NaCa2InCl6 (R3)

NaCa2InCl6 was built from KSr2InBr6 (R3) by replacing Sr by Ca, then replacing Br by Cl, then replacing K by Na.

r2SCAN: meta-GGA DFT (our DFT code), gave the structure
HSE06: hybrid DFT (our DFT code), at the r2SCAN geometry
PBEsol: plane-wave DFT (our DFT code), relaxed for itself
HLE17: meta-GGA DFT (VASP), at the r2SCAN geometry

Computing times, on virtual CPUs of a shared AMD EPYC server
Method | k-points | One run
r2SCAN (our DFT code) | 5×5×5 | 1.8 min on 1 CPU
PBEsol (our DFT code) | 5×5×5 | 39 s on 1 CPU
LAK (VASP) | 5×5×5 | not given
HLE17 (VASP) | 5×5×5 | not given
TPSSh (VASP) | 3×3×3 | not given
HSE06 (our DFT code) | 3×3×3 | 77 s on 1 CPU
HSE06+BSE (VASP) | 4×4×4 | not given
One run is the wall time to compute the 10-atom cell from scratch, at fixed geometry with those k-points, plus any analysis of its bands, orbitals and charges, which differs between methods. The time of a method with +BSE in its name includes its semilocal bands and screening, but not the run whose gap it borrows.

HLE17 is the meta-GGA TPSS with its exchange raised by a quarter and its correlation halved, for band gaps.

The crystal is trigonal (R3). Its primitive cell in extended XYZ format, in Å:
10
Lattice="3.6276 2.0944 6.2212 -3.6276 2.0944 6.2212 0 -4.1888 6.2212" pbc="T T T"
Na 0 0 18.501
Cl -1.268 -1.84 7.115
Cl -0.959 2.018 7.115
Cl 2.227 -0.178 7.115
Cl 1.419 2.663 10.256
Cl 1.597 -2.561 10.256
Cl -3.016 -0.102 10.256
Ca 0 0 14.68
Ca 0 0 5.498
In 0 0 9.591

Na has 6 Cl at 2.87 to 2.90 Å; Ca has 6 Cl at 2.71 to 2.76 Å; In has 6 Cl at 3.09 to 3.34 Å.

At 0 K, r2SCAN finds no imaginary vibration at the zone centre.

Property | Method and value
Band gap (eV) | r2SCAN gives 3.94, HSE06 gives 4.49, PBEsol gives 3.50, HLE17 gives 4.70
Formation energy (eV/atom) | r2SCAN gives −2.237, PBEsol gives −1.996
Volume per atom (Å³) | r2SCAN gives 28.36, PBEsol gives 27.64
Mean static permittivity | r2SCAN gives 10.4, PBEsol gives 9.7
Bulk modulus (GPa) | PBEsol gives 26
Harmonic-mean electron mass (m_e) | r2SCAN gives 0.908, PBEsol gives 0.852, HLE17 gives 1.279
Harmonic-mean hole mass (m_e) | r2SCAN gives 3.16, PBEsol gives 2.97

In r2SCAN the gap is nearly direct; the valence edge is mainly In s and Cl p. Excitons were added by the Bethe-Salpeter equation (HSE06+BSE, in VASP), on PBEsol bands moved rigidly to the gap of HSE06. In tests, such excitons' binding energies lay up to 35% above those of published calculations. The ions are held still. In a polar crystal their screening weakens the real binding, at times severalfold if it is well under 1 eV. The equation's k-mesh and limited bands can put its refractive index 5% off, or 10% near the absorption edge. HSE06's gap is often 1 to 3 eV too narrow in a wide-gap crystal, and about 1 eV in a thin film, which puts the excitons too low by as much, and an index up to 15% too high. In HSE06+BSE, the lowest direct exciton's binding energy is 0.76 eV, the lowest bright exciton's energy is 3.74 eV and the mean refractive index at 589 nm is 2.00. The binding energy counts from the smallest direct gap, and that exciton is bright.